Relaxed structures from a DFT study of Sb on Zn's site in ZnTe (F-43m)

They can include metastable forms and reference structures, such as a clean host or a free molecule. Learned potentials proposed many of the starting structures, and made any amorphous part.

A periodic cell (SbTe64Zn63, charge -3), relaxed in r2SCAN+rVV10:
128
Lattice="-12.1628 0 12.1628 0 12.1628 12.1628 -12.1628 12.1628 0" pbc="T T T"
Zn -2.898 0.03 2.886
Zn -6.037 3.071 2.983
Te -4.543 4.59 4.543
Te -7.604 7.615 4.548
Te -10.656 10.638 4.513
Te -13.643 13.718 4.512
Zn -5.771 0.137 5.774
Zn -2.986 3.066 6.035
Zn -12.164 12.162 6.028
Zn -9.109 3.084 6.056
Zn -6.065 6.123 6.066
Zn -9.145 9.15 6.052
Zn -12.135 18.234 6.099
Te -7.584 4.596 7.588
Te -10.643 7.609 7.599
Te -4.55 7.615 7.607
Te -7.606 10.636 7.608
Te -13.689 10.651 7.584
Te -16.673 13.741 7.565
Te -10.652 13.68 7.595
Te -13.68 16.717 7.595
Zn -8.653 0.356 8.66
Zn -6.063 3.077 9.114
Zn -9.127 6.089 9.13
Zn -12.179 9.13 9.116
Zn -6.053 9.152 9.149
Zn -15.227 12.165 9.107
Zn -9.12 12.177 9.119
Zn -12.166 15.207 9.128
Zn -15.237 18.197 9.125
Zn -12.232 3.014 9.223
Zn -12.198 21.417 9.485
Te -13.695 7.616 10.644
Te -7.598 7.609 10.649
Te -10.643 10.643 10.645
Te -16.761 10.653 10.621
Te -13.697 13.672 10.648
Te -10.645 4.587 10.652
Te -4.512 10.637 10.661
Te -7.596 13.679 10.653
Te -19.732 13.794 10.65
Te -16.733 16.705 10.661
Te -10.651 16.714 10.653
Te -13.78 19.636 10.685
Zn -18.321 12.144 12.14
Zn -12.17 6.095 12.18
Zn -15.242 9.145 12.151
Zn -9.116 9.133 12.182
Zn -12.174 12.162 12.177
Zn -6.032 12.162 12.166
Zn -21.384 15.176 12.238
Zn -15.236 15.173 12.191
Zn -9.13 15.205 12.168
Zn -18.272 18.217 12.178
Zn -12.198 18.213 12.202
Zn -15.185 21.246 12.234
Zn -9.497 21.448 12.158
Te -19.848 10.641 13.646
Te -22.937 13.619 13.58
Te -4.516 13.725 13.637
Te -13.626 22.778 13.624
Te -13.686 4.574 13.684
Te -16.749 7.613 13.67
Te -10.64 7.621 13.704
Te -13.694 10.64 13.698
Te -7.582 10.65 13.695
Te -16.767 13.65 13.694
Te -10.645 13.668 13.705
Te -19.791 16.708 13.693
Te -13.716 16.667 13.724
Te -7.593 16.723 13.674
Te -16.765 19.721 13.706
Te -10.676 19.654 13.763
Zn -21.354 12.257 15.11
Zn -24.211 15.213 15.139
Zn -15.185 6.123 15.175
Zn -12.15 9.148 15.25
Zn -18.286 9.18 15.153
Zn -15.217 12.175 15.224
Zn -9.106 12.16 15.236
Zn -18.274 15.194 15.223
Zn -12.187 15.17 15.244
Zn -15.226 18.224 15.229
Zn -9.124 18.209 15.222
Zn -21.261 18.263 15.226
Zn -12.226 21.249 15.178
Zn -18.252 21.268 15.233
Te -16.552 22.8 16.549
Te -13.678 7.611 16.742
Te -16.732 10.636 16.732
Te -19.791 13.668 16.731
Te -7.561 13.742 16.673
Te -22.794 16.74 16.724
Te -16.744 16.7 16.748
Te -10.652 16.715 16.726
Te -10.618 10.651 16.776
Te -13.686 13.648 16.778
Te -13.697 19.725 16.761
Te -19.793 19.786 16.767
Zn -18.247 12.179 18.248
Zn -21.283 15.222 18.245
Zn -15.223 21.278 18.239
Zn -15.158 9.177 18.284
Zn -12.132 12.144 18.335
Zn -15.22 15.194 18.277
Zn -18.26 18.249 18.257
Zn -12.172 18.218 18.268
Zn -21.307 21.326 18.417
Te -19.358 22.878 19.367
Te -10.644 13.806 19.733
Te -13.655 10.64 19.846
Te -16.73 13.668 19.795
Te -19.787 16.739 19.786
Te -13.684 16.706 19.79
Te -22.916 19.752 19.814
Te -16.748 19.781 19.779
Zn -18.249 15.221 21.281
Zn -21.307 18.31 21.3
Zn -15.216 18.261 21.256
Zn -18.376 21.322 21.285
Zn -15.11 12.258 21.358
Te -21.662 22.5 21.58
Te -16.734 16.755 22.786
Te -13.586 13.628 22.94
Te -19.824 19.787 22.888
Sb -23.6 22.984 23.564
Zn -15.149 15.229 24.196
Zn -18.283 18.259 24.277

A periodic cell (SbTe64Zn63, charge -2, atomic moments summing to 0.5 μB), relaxed in r2SCAN+rVV10:
128
Lattice="-12.1628 0 12.1628 0 12.1628 12.1628 -12.1628 12.1628 0" pbc="T T T"
Zn -9.698 9.709 0.302
Zn -6.073 3.075 3.017
Zn -9.113 6.092 3.022
Zn -3.062 0.108 3.059
Te -10.656 10.654 4.525
Te -4.553 4.59 4.554
Te -7.608 7.624 4.554
Te -13.653 13.735 4.552
Zn -5.959 0.043 5.962
Zn -9.11 3.084 6.052
Zn -3.018 3.072 6.069
Zn -12.161 6.055 6.107
Zn -6.066 6.125 6.071
Zn -15.216 9.124 6.093
Zn -9.148 9.157 6.061
Zn -12.166 12.168 6.056
Te -7.589 4.596 7.588
Te -10.643 7.61 7.598
Te -4.546 7.626 7.608
Te -7.603 10.641 7.604
Te -13.685 10.653 7.599
Te -16.699 13.712 7.585
Te -10.647 13.685 7.599
Te -13.675 16.729 7.599
Zn -8.886 0.229 8.86
Zn -6.058 3.083 9.107
Zn -9.126 6.092 9.125
Zn -12.17 9.13 9.12
Zn -6.06 9.154 9.143
Zn -15.22 12.165 9.122
Zn -9.119 12.179 9.119
Zn -12.156 15.218 9.128
Zn -15.189 18.253 9.126
Te -10.639 4.571 10.64
Te -13.687 7.609 10.639
Te -7.598 7.61 10.642
Te -16.748 10.638 10.625
Te -10.641 10.648 10.642
Te -13.688 13.684 10.643
Te -7.6 13.686 10.646
Te -19.741 13.77 10.639
Te -16.714 16.735 10.642
Te -10.635 16.736 10.639
Te -4.525 10.656 10.652
Te -13.703 19.757 10.66
Sb -11.908 23.032 11.692
Zn -15.135 3.045 12.091
Zn -18.274 12.171 12.126
Zn -6.12 6.048 12.166
Zn -12.166 6.083 12.161
Zn -15.222 9.136 12.154
Zn -9.121 9.13 12.168
Zn -12.167 12.172 12.168
Zn -6.057 12.171 12.162
Zn -21.376 15.165 12.226
Zn -15.212 15.203 12.172
Zn -9.124 15.223 12.163
Zn -12.17 18.25 12.161
Zn -15.252 21.239 12.219
Te -22.926 13.599 13.574
Te -13.682 4.575 13.686
Te -16.732 7.605 13.67
Te -10.639 7.607 13.686
Te -13.684 10.643 13.685
Te -19.797 10.712 13.703
Te -7.597 10.652 13.682
Te -16.739 13.676 13.678
Te -10.64 13.683 13.688
Te -4.554 13.735 13.654
Te -19.792 16.696 13.679
Te -13.688 16.719 13.686
Te -7.589 16.736 13.67
Te -16.781 19.706 13.703
Te -10.671 19.745 13.716
Te -13.867 22.706 13.87
Zn -24.244 15.189 15.118
Zn -15.191 6.117 15.189
Zn -18.268 9.139 15.168
Zn -12.151 9.135 15.217
Zn -6.092 9.121 15.211
Zn -15.21 12.171 15.202
Zn -9.116 12.169 15.217
Zn -21.345 12.294 15.164
Zn -18.262 15.199 15.208
Zn -12.17 15.205 15.207
Zn -21.271 18.25 15.207
Zn -15.218 18.228 15.216
Zn -12.224 21.224 15.253
Te -13.674 7.61 16.731
Te -16.726 10.637 16.72
Te -10.622 10.641 16.743
Te -19.772 13.692 16.744
Te -13.684 13.68 16.727
Te -7.583 13.712 16.702
Te -22.793 16.706 16.694
Te -16.735 16.704 16.732
Te -10.639 16.737 16.706
Te -19.77 19.769 16.737
Te -16.669 22.803 16.666
Te -13.713 19.708 16.784
Zn -18.244 12.17 18.243
Zn -24.285 18.218 18.219
Zn -15.168 9.155 18.262
Zn -12.142 12.168 18.255
Zn -21.28 15.228 18.253
Zn -15.212 15.198 18.256
Zn -18.25 18.241 18.252
Zn -21.298 21.265 18.315
Te -19.574 22.824 19.593
Te -10.654 13.769 19.723
Te -13.675 10.689 19.793
Te -16.726 13.675 19.768
Te -19.773 16.735 19.777
Te -13.676 16.703 19.773
Te -22.873 19.732 19.767
Te -16.732 19.765 19.766
Zn -15.138 12.27 21.344
Zn -18.243 15.215 21.273
Zn -21.24 18.33 21.311
Zn -15.2 18.25 21.262
Zn -18.314 21.22 21.32
Zn -12.219 15.186 21.352
Zn -12.175 9.332 21.477
Te -21.876 22.353 21.979
Te -16.685 16.7 22.774
Te -13.596 13.648 22.903
Te -19.753 19.747 22.916
Zn -18.206 18.211 24.253

A periodic cell (SbTe64Zn63, atomic moments summing to 0.5 μB), relaxed in r2SCAN+rVV10:
128
Lattice="-12.1628 0 12.1628 0 12.1628 12.1628 -12.1628 12.1628 0" pbc="T T T"
Zn -6.057 6.054 0.011
Zn -3.082 3.102 0.076
Zn -9.13 6.116 3.032
Zn -6.102 3.067 3.055
Zn -12.151 9.064 3.139
Zn -3.153 0.099 3.202
Te -4.56 4.569 4.568
Te -7.599 7.61 4.563
Te -10.64 10.647 4.563
Te -13.669 13.716 4.59
Zn -0.005 6.019 6.02
Zn -6.133 12.146 6.029
Zn -9.106 3.067 6.061
Zn -3.037 3.07 6.105
Zn -12.15 6.054 6.104
Zn -6.073 6.102 6.088
Zn -15.199 9.102 6.097
Zn -9.127 9.127 6.081
Zn -18.236 12.173 6.089
Zn -12.17 12.156 6.087
Zn -9.129 15.182 6.055
Te -7.593 4.57 7.602
Te -10.643 7.595 7.604
Te -4.55 7.616 7.612
Te -13.685 10.635 7.606
Te -7.607 10.637 7.606
Te -16.718 13.691 7.607
Te -10.646 13.679 7.603
Te -13.679 16.739 7.62
Zn -8.959 0.099 9.011
Zn -12.087 3.1 9.08
Zn -6.056 3.071 9.124
Zn -15.193 6.067 9.131
Zn -9.118 6.085 9.125
Zn -18.226 9.103 9.124
Zn -12.163 9.12 9.124
Zn -6.08 9.131 9.129
Zn -15.202 12.163 9.123
Zn -9.124 12.167 9.123
Zn -12.161 15.205 9.125
Zn -6.089 15.191 9.113
Zn -9.119 18.22 9.107
Zn -15.181 18.279 9.143
Te -13.681 7.596 10.643
Te -7.601 7.6 10.642
Te -16.719 10.634 10.64
Te -10.641 10.64 10.643
Te -13.68 13.679 10.645
Te -7.603 13.682 10.649
Te -16.704 16.74 10.645
Te -10.644 16.724 10.649
Te -10.619 4.56 10.66
Te -4.555 10.647 10.654
Te -19.732 13.717 10.655
Te -13.663 19.804 10.662
Sb -0.559 11.462 11.606
Zn -6.143 6.018 12.157
Zn -12.164 6.078 12.16
Zn -21.183 9.063 12.174
Zn -15.201 9.12 12.162
Zn -9.123 9.119 12.164
Zn -18.237 12.156 12.154
Zn -12.161 12.163 12.164
Zn -6.092 12.161 12.168
Zn -21.364 15.115 12.218
Zn -15.2 15.205 12.164
Zn -9.123 15.209 12.166
Zn -12.16 18.255 12.164
Zn -15.294 21.22 12.206
Te -22.943 13.537 13.543
Te -13.664 4.561 13.707
Te -16.721 7.595 13.682
Te -10.642 7.596 13.683
Te -19.76 10.647 13.685
Te -13.681 10.64 13.684
Te -7.603 10.638 13.687
Te -16.721 13.679 13.679
Te -10.64 13.681 13.685
Te -4.584 13.69 13.704
Te -19.809 16.667 13.673
Te -13.675 16.724 13.681
Te -7.612 16.735 13.69
Te -16.802 19.676 13.692
Te -10.65 19.798 13.674
Te -13.983 22.604 14.032
Zn -21.371 12.197 15.116
Zn -24.268 15.116 15.123
Zn -15.2 6.085 15.208
Zn -18.243 9.127 15.198
Zn -12.161 9.12 15.202
Zn -15.202 12.167 15.201
Zn -9.119 12.166 15.206
Zn -18.27 15.182 15.196
Zn -12.158 15.209 15.202
Zn -21.293 18.215 15.194
Zn -15.218 18.219 15.206
Zn -18.259 21.266 15.204
Te -13.682 7.6 16.725
Te -16.719 10.638 16.718
Te -10.638 10.638 16.722
Te -19.81 13.651 16.677
Te -13.675 13.682 16.722
Te -7.598 13.685 16.727
Te -22.815 16.667 16.678
Te -16.739 16.694 16.718
Te -10.634 16.735 16.712
Te -19.773 19.735 16.716
Te -13.696 19.697 16.766
Te -16.768 22.773 16.774
Zn -15.195 9.131 18.245
Zn -12.156 12.161 18.233
Zn -15.212 15.191 18.236
Zn -18.248 18.224 18.24
Zn -21.284 21.266 18.23
Te -16.785 13.669 19.703
Te -10.62 13.69 19.741
Te -19.77 16.694 19.749
Te -22.797 19.678 19.688
Te -19.713 22.773 19.719
Te -13.671 10.648 19.77
Te -13.688 16.707 19.757
Te -16.718 19.73 19.769
Zn -15.268 12.175 21.22
Zn -24.282 21.224 21.196
Te -22.454 22.605 22.508
Te -13.835 13.874 22.655
Te -16.73 16.707 22.799
Te -19.719 19.697 22.791

A periodic cell (SbTe64Zn63, charge +2, atomic moments summing to 0.7 μB), relaxed in r2SCAN+rVV10:
128
Lattice="-12.1628 0 12.1628 0 12.1628 12.1628 -12.1628 12.1628 0" pbc="T T T"
Sb -0.001 0 0.001
Zn -6.08 6.083 0.026
Zn -3.119 3.126 0.077
Zn -9.042 9.048 0.068
Zn -3.125 0.073 3.132
Zn -6.097 3.062 3.06
Zn -0.075 3.123 3.128
Zn -9.103 6.068 3.059
Zn -3.058 6.101 3.063
Zn -12.094 9.047 3.122
Zn -6.064 9.106 3.062
Zn -9.048 12.088 3.118
Te -4.561 4.563 4.566
Te -7.598 7.6 4.565
Te -10.64 10.639 4.591
Te -13.684 13.684 4.592
Zn -6.08 0.022 6.084
Zn -9.101 3.062 6.065
Zn -3.058 3.064 6.102
Zn -12.136 6.083 6.083
Zn -6.078 6.087 6.086
Zn -0.021 6.086 6.086
Zn -15.197 9.129 6.102
Zn -9.101 9.105 6.1
Zn -3.055 9.108 6.07
Zn -6.081 12.141 6.083
Zn -12.161 12.167 6.121
Zn -9.127 15.2 6.103
Te -7.598 4.563 7.602
Te -10.64 7.604 7.607
Te -4.559 7.602 7.605
Te -13.682 10.643 7.609
Te -7.601 10.642 7.607
Te -16.721 13.684 7.606
Te -10.64 13.684 7.612
Te -13.681 16.724 7.609
Zn -9.031 0.072 9.039
Zn -12.081 3.124 9.04
Zn -3.111 12.093 9.05
Zn -6.062 3.063 9.107
Zn -15.197 6.102 9.128
Zn -9.1 6.1 9.106
Zn -3.054 6.073 9.111
Zn -0.061 9.049 9.05
Zn -18.224 9.129 9.128
Zn -12.157 9.13 9.128
Zn -6.092 9.108 9.109
Zn -15.199 12.171 9.128
Zn -9.124 12.16 9.13
Zn -12.167 15.203 9.13
Zn -6.101 15.201 9.129
Zn -9.125 18.226 9.129
Te -10.637 4.586 10.644
Te -13.681 7.606 10.645
Te -7.601 7.604 10.646
Te -16.718 10.643 10.645
Te -10.642 10.643 10.645
Te -4.578 10.642 10.646
Te -19.736 13.685 10.644
Te -13.682 13.683 10.645
Te -7.604 13.683 10.645
Te -16.719 16.723 10.646
Te -10.642 16.72 10.646
Te -13.681 19.747 10.646
Zn -9.038 3.123 12.092
Zn -6.079 6.084 12.144
Zn -3.115 9.048 12.105
Zn -12.16 6.119 12.165
Zn -15.198 9.13 12.169
Zn -9.124 9.13 12.16
Zn -18.207 12.167 12.167
Zn -12.161 12.167 12.165
Zn -6.111 12.168 12.166
Zn -15.197 15.203 12.159
Zn -9.126 15.203 12.169
Zn -12.16 18.218 12.166
Te -13.682 4.586 13.689
Te -16.72 7.604 13.686
Te -10.64 7.607 13.685
Te -19.738 10.639 13.688
Te -13.681 10.643 13.684
Te -7.603 10.643 13.685
Te -16.714 13.684 13.686
Te -10.641 13.683 13.685
Te -4.581 13.687 13.69
Te -19.748 16.737 13.701
Te -13.681 16.72 13.684
Te -7.603 16.721 13.685
Te -16.737 19.748 13.702
Te -10.636 19.744 13.689
Te -22.671 13.82 13.821
Te -13.827 22.667 13.836
Zn -9.126 6.101 15.201
Zn -12.166 9.13 15.201
Zn -6.099 9.129 15.201
Zn -15.196 12.16 15.201
Zn -9.124 12.17 15.201
Zn -18.224 15.2 15.199
Zn -12.157 15.203 15.199
Zn -15.198 18.226 15.201
Te -13.681 7.605 16.724
Te -16.719 10.643 16.724
Te -10.64 10.643 16.721
Te -19.75 13.698 16.739
Te -13.681 13.683 16.721
Te -7.601 13.682 16.724
Te -22.789 16.739 16.743
Te -16.724 16.724 16.726
Te -10.641 16.721 16.723
Te -13.695 19.747 16.742
Te -19.763 19.764 16.726
Te -16.739 22.79 16.744
Zn -9.125 9.129 18.227
Zn -12.16 12.167 18.212
Zn -15.197 15.201 18.226
Zn -18.243 18.248 18.246
Te -13.679 10.641 19.745
Te -10.635 13.683 19.741
Te -19.745 22.789 19.749
Te -16.735 13.698 19.753
Te -19.763 16.724 19.765
Te -13.696 16.737 19.751
Te -22.788 19.749 19.754
Te -16.722 19.764 19.766
Te -13.812 13.824 22.674
Te -22.655 22.668 22.662
Te -16.738 16.738 22.792
Te -19.747 19.747 22.794

A periodic cell (SbTe27Zn26, charge +1), relaxed in r2SCAN+rVV10:
54
Lattice="9.1221 0 -9.1221 0 9.1221 -9.1221 9.1221 9.1221 0" pbc="T T T"
Te 10.829 10.685 -16.686
Te 13.705 13.649 -16.732
Te 16.625 16.53 -16.613
Zn 9.244 12.256 -15.122
Zn 15.097 18.178 -15.089
Te 10.664 7.571 -13.68
Te 7.65 10.609 -13.712
Te 13.702 10.629 -13.697
Te 16.743 13.653 -13.703
Te 10.7 13.743 -13.623
Te 13.621 16.681 -13.612
Zn 6.121 6.08 -12.177
Zn 9.148 9.107 -12.152
Zn 12.184 12.147 -12.167
Zn 6.119 12.159 -12.189
Zn 9.228 15.305 -12.07
Zn 12.073 18.167 -12.067
Te 16.69 10.716 -10.826
Te 10.679 4.569 -10.667
Te 7.618 7.585 -10.655
Te 13.693 7.577 -10.659
Te 4.608 10.598 -10.705
Te 10.667 10.628 -10.658
Te 7.656 13.656 -10.689
Te 13.631 13.751 -10.691
Te 10.49 16.893 -10.484
Zn 15.134 12.274 -9.229
Zn 12.079 15.311 -9.221
Zn 9.155 6.101 -9.145
Zn 6.096 9.119 -9.129
Zn 12.164 9.107 -9.138
Zn 9.138 12.154 -9.132
Sb 8.127 1 -8.129
Te 10.7 13.653 -7.657
Te 7.655 4.533 -7.638
Te 4.596 7.545 -7.644
Te 10.663 7.586 -7.609
Te 7.627 10.617 -7.625
Te 13.723 10.612 -7.649
Zn 0.125 5.982 -6.059
Zn 6.119 6.069 -6.101
Zn 12.186 6.08 -6.105
Zn 9.135 9.121 -6.092
Zn 6.121 12.126 -6.112
Zn 12.202 12.155 -6.118
Zn 3.137 8.999 -6.045
Te 4.603 4.532 -4.598
Te 7.653 7.552 -4.584
Te 10.713 10.598 -4.607
Zn 0.158 3.09 -3.156
Zn 3.095 6.056 -3.081
Zn 6.068 9.015 -3.117
Zn 3.157 3.078 -0.137
Zn 6.064 5.99 -0.107

A periodic cell (SbTe64Zn63, charge -1), relaxed in r2SCAN+rVV10:
128
Lattice="-12.1628 0 12.1628 0 12.1628 12.1628 -12.1628 12.1628 0" pbc="T T T"
Zn -3.005 3.047 0.061
Zn -6.085 3.055 3.04
Zn -3.081 0.067 3.123
Zn -12.156 9.09 3.09
Te -7.606 7.609 4.55
Te -10.639 10.661 4.549
Te -4.559 4.564 4.56
Te -13.664 13.717 4.569
Zn -9.102 3.048 6.06
Zn -12.14 6.049 6.095
Zn -6.089 6.089 6.069
Zn -15.184 9.097 6.093
Zn -9.133 9.134 6.066
Zn -3.039 9.079 6.053
Zn -6.099 12.141 6.056
Zn -18.195 12.153 6.052
Zn -12.167 12.168 6.076
Zn -15.199 15.212 6.091
Te -7.598 4.564 7.598
Te -10.639 7.602 7.601
Te -4.566 7.596 7.599
Te -13.681 10.641 7.603
Te -7.603 10.634 7.603
Te -16.723 13.688 7.602
Te -10.641 13.682 7.603
Te -13.668 16.721 7.587
Zn -12.086 3.057 9.114
Zn -6.076 3.052 9.128
Zn -15.175 6.062 9.126
Zn -9.12 6.085 9.122
Zn -3.047 6.052 9.086
Zn -12.162 9.124 9.123
Zn -6.075 9.129 9.128
Zn -21.087 12.241 9.058
Zn -15.209 12.165 9.121
Zn -9.123 12.167 9.12
Zn -12.164 15.215 9.126
Zn -6.102 15.22 9.132
Zn -0.635 9.751 9.773
Te -13.676 7.599 10.648
Te -7.599 7.601 10.644
Te -16.724 10.637 10.64
Te -10.638 10.638 10.646
Te -4.538 10.628 10.646
Te -13.681 13.679 10.642
Te -16.719 16.719 10.64
Te -10.629 16.73 10.63
Te -10.613 4.567 10.665
Te -19.739 13.74 10.689
Te -7.599 13.675 10.651
Te -13.763 19.688 10.697
Sb -0.197 11.469 11.664
Zn -21.138 9.094 12.149
Zn -18.181 6.023 12.159
Zn -6.116 6.039 12.155
Zn -12.148 6.089 12.173
Zn -15.207 9.123 12.164
Zn -9.12 9.118 12.173
Zn -6.07 12.144 12.154
Zn -18.235 12.166 12.162
Zn -12.163 12.163 12.168
Zn -15.198 15.204 12.165
Zn -9.127 15.209 12.157
Zn -12.134 18.238 12.165
Zn -15.334 21.146 12.216
Zn -21.319 15.198 12.267
Te -10.629 19.811 13.647
Te -13.66 4.574 13.714
Te -16.725 7.6 13.685
Te -10.628 7.598 13.705
Te -13.678 10.635 13.686
Te -7.597 10.639 13.69
Te -19.766 10.68 13.704
Te -22.866 13.723 13.682
Te -16.712 13.682 13.69
Te -10.64 13.68 13.686
Te -4.565 13.683 13.687
Te -19.757 16.717 13.71
Te -13.676 16.723 13.687
Te -7.601 16.724 13.681
Te -16.831 19.679 13.749
Te -13.948 22.604 13.901
Zn -15.199 6.097 15.207
Zn -18.253 9.142 15.189
Zn -12.16 9.123 15.225
Zn -15.195 12.163 15.209
Zn -9.123 12.158 15.213
Zn -21.344 12.262 15.159
Zn -24.244 15.235 15.221
Zn -18.237 15.196 15.22
Zn -12.167 15.201 15.206
Zn -15.206 18.227 15.214
Zn -21.258 18.252 15.234
Zn -9.128 18.277 15.171
Zn -18.278 21.281 15.249
Te -13.659 7.571 16.728
Te -16.716 10.629 16.722
Te -10.609 10.615 16.742
Te -19.763 13.67 16.722
Te -13.663 13.669 16.736
Te -7.582 13.675 16.718
Te -16.713 16.706 16.742
Te -10.623 16.725 16.702
Te -16.706 22.782 16.736
Te -22.765 16.731 16.753
Te -13.67 19.712 16.754
Te -19.772 19.763 16.778
Zn -12.117 12.154 18.246
Zn -15.195 15.186 18.25
Zn -21.26 15.197 18.253
Zn -18.239 18.227 18.26
Zn -24.234 18.251 18.267
Zn -21.342 21.201 18.344
Te -13.736 10.671 19.7
Te -16.795 13.71 19.723
Te -19.678 22.783 19.692
Te -10.589 13.675 19.763
Te -19.775 16.732 19.781
Te -13.657 16.696 19.77
Te -16.698 19.738 19.772
Te -22.949 19.82 19.831
Zn -15.273 12.192 21.191
Zn -21.344 18.318 21.203
Zn -18.238 21.264 21.285
Te -22.284 22.398 22.296
Te -13.767 13.757 22.69
Te -16.673 16.677 22.808
Te -19.681 19.658 22.795

A periodic cell (SbTe27Zn26, charge -1), relaxed in r2SCAN+rVV10:
54
Lattice="9.1221 0 -9.1221 0 9.1221 -9.1221 9.1221 9.1221 0" pbc="T T T"
Te 10.562 10.472 -16.8
Te 13.574 13.573 -16.746
Te 16.298 16.564 -16.262
Zn 9.136 6.115 -15.168
Zn 12.165 9.159 -15.183
Zn 15.178 12.187 -15.175
Te 10.608 13.57 -13.781
Te 13.638 16.737 -13.727
Te 10.641 7.622 -13.649
Te 13.703 10.628 -13.645
Te 7.578 10.711 -13.625
Te 16.71 13.649 -13.636
Zn 12.186 12.199 -12.164
Zn 15.148 15.197 -12.183
Zn 12.161 6.119 -12.121
Zn 9.103 9.144 -12.144
Zn 18.093 12.132 -12.058
Zn 15.284 9.235 -12.05
Te 11.13 16.553 -11.128
Te 10.606 4.563 -10.656
Te 7.574 7.595 -10.661
Te 4.615 10.717 -10.652
Te 13.688 7.633 -10.614
Te 10.626 10.669 -10.641
Te 13.682 13.678 -10.607
Te 7.667 13.836 -10.568
Te 16.858 10.543 -10.471
Zn 15.269 12.145 -9.257
Zn 9.105 6.095 -9.12
Zn 2.992 6.177 -9.057
Zn 6.09 9.14 -9.13
Zn 12.147 9.15 -9.102
Zn 9.122 12.186 -9.103
Zn 15.109 6.102 -9.033
Sb 9.521 17.126 -8.769
Te 7.573 4.564 -7.62
Te 4.586 7.632 -7.582
Te 10.621 7.612 -7.601
Te 7.586 10.665 -7.603
Te 13.647 10.733 -7.638
Te 10.634 13.683 -7.575
Zn 9.065 2.971 -6.184
Zn 3.036 3.089 -6.074
Zn 6.115 6.126 -6.066
Zn 12.131 6.056 -6.101
Zn 9.125 9.158 -6.075
Zn 5.919 0.224 -5.973
Te 10.586 10.745 -4.578
Te 4.567 4.61 -4.545
Te 7.607 7.649 -4.535
Zn 3.164 0.251 -3.216
Zn 9.19 6.107 -3.133
Zn 6.146 3.205 -2.971
Zn 2.928 2.974 -0.046

A periodic cell (SbTe27Zn26, charge -1), relaxed in r2SCAN+rVV10:
54
Lattice="9.1221 0 -9.1221 0 9.1221 -9.1221 9.1221 9.1221 0" pbc="T T T"
Zn 15.036 15.087 -18.166
Zn 12.031 12.116 -18.111
Te 10.446 10.58 -16.79
Te 13.553 13.611 -16.621
Te 16.421 16.59 -16.539
Zn 12.039 9.232 -15.264
Zn 9.063 6.106 -15.162
Zn 9.292 12.183 -15.163
Zn 15.173 12.158 -15.156
Zn 12.09 15.169 -15.05
Te 10.606 7.619 -13.681
Te 7.622 10.692 -13.661
Te 13.595 10.654 -13.682
Te 13.79 16.703 -13.705
Te 16.754 13.61 -13.632
Te 10.48 13.761 -13.543
Zn 15.142 9.163 -12.21
Zn 12.105 12.251 -12.175
Zn 6.117 6.047 -12.125
Zn 12.129 6.114 -12.147
Zn 9.1 9.148 -12.133
Te 11.34 16.402 -11.23
Te 16.78 10.517 -10.65
Te 10.639 4.559 -10.613
Te 7.602 7.598 -10.606
Te 13.679 7.593 -10.629
Te 10.643 10.65 -10.611
Te 4.587 10.741 -10.551
Te 13.821 13.537 -10.609
Te 7.508 13.642 -10.564
Sb 9.016 17.254 -9.673
Zn 3.214 6.085 -9.163
Zn 6.206 2.951 -9.052
Zn 9.116 6.08 -9.078
Zn 6.085 9.144 -9.092
Zn 12.168 9.115 -9.105
Zn 9.113 12.175 -9.1
Te 10.617 13.805 -7.671
Te 7.628 4.536 -7.552
Te 10.666 7.582 -7.564
Te 4.54 7.652 -7.565
Te 7.611 10.656 -7.557
Te 13.662 10.666 -7.59
Zn 2.997 3.148 -6.146
Zn 6.061 6.077 -6.107
Zn 9.153 9.127 -6.069
Zn 6.066 0.114 -6.013
Te 4.53 4.581 -4.56
Te 7.542 7.644 -4.611
Te 10.688 10.682 -4.593
Zn 3.297 0.22 -3.146
Zn 0.049 3.004 -2.997
Zn 6.065 3.06 -3.044
Zn 8.783 6.488 -2.629

A periodic cell (SbTe27Zn26, charge -3), relaxed in r2SCAN+rVV10:
54
Lattice="9.1221 0 -9.1221 0 9.1221 -9.1221 9.1221 9.1221 0" pbc="T T T"
Zn 12.146 12.136 -18.188
Sb 17.179 17.683 -17.564
Te 10.572 10.631 -16.895
Te 13.625 13.639 -16.827
Te 16.156 15.62 -15.852
Zn 12.11 9.257 -15.343
Zn 9.222 12.143 -15.279
Zn 15.134 12.257 -15.207
Zn 12.262 15.171 -15.217
Te 10.648 7.668 -13.761
Te 7.59 10.665 -13.767
Te 13.637 10.65 -13.716
Te 10.649 13.709 -13.73
Te 13.724 16.779 -13.731
Te 16.771 13.394 -13.429
Zn 12.139 6.16 -12.214
Zn 9.091 9.157 -12.232
Zn 12.144 12.2 -12.195
Zn 15.202 15.187 -12.25
Zn 9.243 15.275 -12.155
Zn 12.198 18.094 -12.169
Zn 15.174 9.224 -12.142
Te 10.698 4.598 -10.654
Te 7.605 7.601 -10.688
Te 13.617 7.647 -10.686
Te 4.554 10.669 -10.705
Te 10.594 10.674 -10.67
Te 13.657 13.716 -10.67
Te 7.626 13.751 -10.702
Te 16.746 10.635 -10.605
Te 10.609 16.842 -10.625
Zn 6.1 9.192 -9.186
Zn 15.193 12.181 -9.19
Zn 12.137 15.315 -9.225
Zn 9.143 6.107 -9.144
Zn 12.138 9.172 -9.135
Zn 9.095 12.247 -9.126
Te 7.605 4.574 -7.627
Te 10.652 7.613 -7.59
Te 4.576 7.651 -7.648
Te 7.596 10.689 -7.607
Te 13.653 10.685 -7.627
Te 10.688 13.717 -7.635
Zn 15.535 9.179 -6.53
Zn 3.044 3.07 -6.112
Zn 6.115 6.152 -6.113
Zn 9.133 9.179 -6.079
Zn 0.139 5.846 -5.846
Te 4.568 4.613 -4.596
Te 10.722 10.632 -4.566
Te 7.609 7.647 -4.544
Zn 6.098 3.071 -3.069
Zn 0.143 2.891 -2.888
Zn 6.604 6.698 -0.285
